Computed properties of WTe2MoO12 (P4/mmm)

This crystal was modelled from W3MoO12 (P4/mmm; itself made from WO3 by substitution) by replacing 66.7% of the W by Te in an ordered pattern.

How was it computed?
The geometry is from PBEsol (VASP, 520 eV cutoff) under symmetry constraints. Single-point runs followed with SCAN (VASP). Values from the machine-learned potential MACE-MPA-0 follow a separate relaxation.

Computing times, on virtual CPUs of a shared server
Method | k-points | One run
PBEsol (VASP) | 4×4×8 | 3.1 min on 2 CPUs
SCAN (VASP) | 4×4×8 | 5.6 min on 2 CPUs
MACE-MPA-0 | n/a | under 1 s on 1 CPU
One run is the wall time to compute the 16-atom cell from scratch, at fixed geometry with those k-points, plus any analysis of its bands, orbitals and charges, which differs between methods.

A machine-learned potential finds that this structure, once disturbed, distorts and gains at least 53 meV per atom. Spin-orbit coupling is left out of the properties listed below, though the crystal holds Te and W.

Where are the atoms?
Tetragonal, P4/mmm (No. 123), with a = 7.572 Å, c = 3.790 Å
O 1b (0, 0, 1/2), 4l (0, 0.249, 0), 2e (0, 1/2, 1/2), 4n (0.250, 1/2, 0), 1d (1/2, 1/2, 1/2)
Mo 1a (0, 0, 0)
Te 2f (0, 1/2, 0)
W 1c (1/2, 1/2, 0)

Te has 6 O at 1.89 to 1.90 Å; Mo has 6 O at 1.89 to 1.90 Å; W has 6 O at 1.89 to 1.90 Å.

What does the calculation predict?
Band gap (eV): PBEsol gives 0.28, SCAN gives 0.60
Formation energy (eV/atom): PBEsol gives −1.452
Volume per atom (Å³): PBEsol gives 13.58, MACE-MPA-0 gives 14.09
Bulk modulus (GPa): MACE-MPA-0 gives 173

What is known of its stability?
At 0 K, MACE-MPA-0 finds it unstable, with imaginary vibration at the zone centre (down to 234i cm⁻¹).